Crystal record: Pr2Co15Al2 (R-3m)

The starting structure is Materials Project mp-1188126.

VASP relaxed the atoms and the lattice in PBE, with PBE PAW potentials (Al, Co, Pr_3), a 520 eV cutoff, Gaussian smearing of 0.1 eV and 4×4×4 k-points along the computed cell's own vectors. The spins are collinear and spin–orbit coupling is left out, so no moment has an orbital part. An atom's moment is the part within a sphere round it, so the atoms' moments needn't add up to the cell's. In a test, such moments on V to Ni lay typically 0.2 to 0.4 μB from measured ordered moments.

Computing times, on virtual CPUs of a shared Intel Xeon server
Method | k-points | Work | Runs | Total CPU time
PBE (VASP) | 4×4×4 | 1 cell of 19 atoms, relaxed | 3 | 43 min
A total includes any relaxation, mostly from another method's geometry, and further runs for band edges, spin states, other properties or references, whose cells and meshes can differ.

The 4f electrons of Pr are frozen in the core, as in Pr³⁺, so no computed moment includes theirs. By Hund's rules the free ion has 3.2 μB, from spin and orbit together, and a crystal's field can lower that. The PBE formation energy is against the pure elements, each relaxed by the same method, and has no fitted corrections. In a test on known compounds, such values lay typically 0.05 eV per atom from measured enthalpies, and over 0.18 in one case of ten. It doesn't show whether the crystal is stable against other compounds.

The crystal is trigonal, R-3m (No. 166, hexagonal axes), with a = 8.422 Å, c = 12.328 Å. These and the sites are of the conventional cell, and the computed one has 19 atoms.

Element | Site | Position | Spin moment in PBE, without the 4f electrons of Pr (μB)
Al | 6c | 0, 0, 0.1051 | −0.04
Co | 9d | 0, 1/2, 1/2 | 1.37
Co | 18f | 0, 0.2828, 0 | 1.49
Co | 18h | 0.5026, 0.0052, 0.1507 | 1.34
Pr | 6c | 0, 0, 0.3530 | −0.19

Net spin moment of the 19-atom cell, without the 4f electrons of Pr: PBE gives 19.79 μB
Formation energy: PBE gives −0.109 eV/atom
Volume: PBE gives 13.29 Å³ per atom

In PBE the state given has parallel spins, and no gap or one of under 0.1 eV. Its spins started with sizes of 2.5 μB on Co. The crystal was relaxed from a start with parallel spins. No other order was tried, so the true one is left open. The relaxation kept the symmetry of the atoms and their starting spins. Any distortions of under 0.02 Å were then averaged out.